Orthorhombic Na3BiSe4 from first principles

This crystal was derived from Ag3BiSe4 (C2/m) by replacing Ag by Na.

The geometry is from PBEsol (VASP, 520 eV cutoff) under symmetry constraints. Values from the machine-learned potential PET-OMAD-S follow a separate relaxation.

Computing times, on virtual CPUs of a shared Intel Xeon server
Method | k-points | One run
PBEsol (VASP) | 6×6×9 | 2.6 min on 1 CPU
PET-OMAD-S | n/a | under 1 s on 1 CPU
One run is the wall time to compute the 8-atom cell from scratch, at fixed geometry with those k-points, plus any analysis of its bands, orbitals and charges, which differs between methods.

The cell's proportions changed by 40% as it relaxed. A machine-learned potential finds that this structure, once disturbed, distorts and gains at least 60 meV per atom. The density of states is a broadened average over interpolated bands, and can be 20% or more from the value at the Fermi level itself.

The crystal is orthorhombic (Cmmm). Its primitive cell in POSCAR format:
Na3BiSe4
1.0
5.9233 -4.764 0.0501
5.9233 4.764 0.0501
-0.0301 0 3.5536
Se Na Bi
4 3 1
Direct
0.7335 0.2665 0.5
0.2665 0.7335 0.5
0.2529 0.2529 0
0.7471 0.7471 0
0 0 0
0 0.5 0.5
0.5 0 0.5
0.5 0.5 0

At 0 K, PET-OMAD-S finds it unstable, with imaginary vibration in a supercell of 16 atoms (down to 62i cm⁻¹).

Property | Method and value
Formation energy (eV/atom) | PBEsol gives −0.600, PET-OMAD-S gives −0.605
Volume per atom (Å³) | PBEsol gives 25.07, PET-OMAD-S gives 25.12
Bulk modulus (GPa) | PET-OMAD-S gives 29
Density of states at E_F (states/eV per atom) | PBEsol gives 0.41

It has no band gap in PBEsol, and the states at the Fermi level are mainly Se p. The hybrid HSE06 in the program VASP has no result, as it failed a test of convergence.